CaHg2Cd2S5 (Imm2)

This crystal was modelled from MgHg2Zn2Te5 (Imm2; itself made from MgHg4Te5 by substitution) by replacing Te by S, then replacing Zn by Cd, then replacing Mg by Ca.

How was it computed?
Our DFT code relaxed the cell in HSE06, with our DFT code's soft PAW datasets, plane waves to 420 eV, Gaussian smearing of 0.02 eV, and energies, forces and stresses corrected to twice the k-points along each axis by r2SCAN's change. A copy was also relaxed with r2SCAN (our DFT code) and the machine-learned potential PET-OMAD-S.

Computing times, on virtual CPUs of a shared AMD EPYC server
Method | k-points | One run
HSE06 (our DFT code) | 4×4×4 | 1.9 min on 2 CPUs
r2SCAN (our DFT code) | 6×6×6 | 2.1 min on 1 CPU
r2SCAN-L (VASP) | 6×6×6 | not given
LAK (VASP) | 6×6×6 | not given
DD-PBE0 (VASP) | 3×3×3 | not given
PET-OMAD-S | n/a | under 1 s on 1 CPU
One run is the wall time to compute the 10-atom cell from scratch, at fixed geometry with those k-points, plus any analysis of its bands, orbitals and charges, which differs between methods. One run of DD-PBE0 (VASP) leaves out the run for its permittivity. Semilocal runs correct the energies, forces and stresses of HSE06 (our DFT code) for a coarse k-mesh, and a single run's time leaves them out.

Spin-orbit coupling is left out of the properties listed below, though the crystal holds Hg. The formation energy's elemental references include the S8 molecule. The HSE06 k-mesh is coarse, which can put its gap about 0.05 eV off.

Where are the atoms?
Orthorhombic, Imm2 (No. 44), with a = 4.234 Å, b = 4.236 Å, c = 29.801 Å
Ca 2a (0, 0, 0.4996)
Cd 2a (0, 0, 0.2989), 2a (0, 0, 0.8951)
S 2b (0, 1/2, 0.2509), 2b (1/2, 0, 0.3469), 2b (0, 1/2, 0.4436), 2b (0, 1/2, 0.0554), 2b (1/2, 0, 0.1532)
Hg 2a (0, 0, 0.1044), 2a (0, 0, 0.7020)

What does the calculation predict?
Band gap (eV): HSE06 gives 1.55, r2SCAN gives 1.00
Formation energy (eV/atom): HSE06 gives −0.812, r2SCAN gives −0.841, PET-OMAD-S gives −0.697
Volume per atom (Å³): HSE06 gives 26.73, r2SCAN gives 26.69, PET-OMAD-S gives 25.95
Harmonic-mean electron mass (m_e): r2SCAN gives 0.161

In HSE06 the gap is nearly direct. PBEsol in our DFT code disagrees on the band gap, giving 0.61 eV.

What is known of its stability?
At 0 K, HSE06 finds no imaginary vibration at the zone centre, though PBEsol in our DFT code finds a vibration that is very soft or unstable.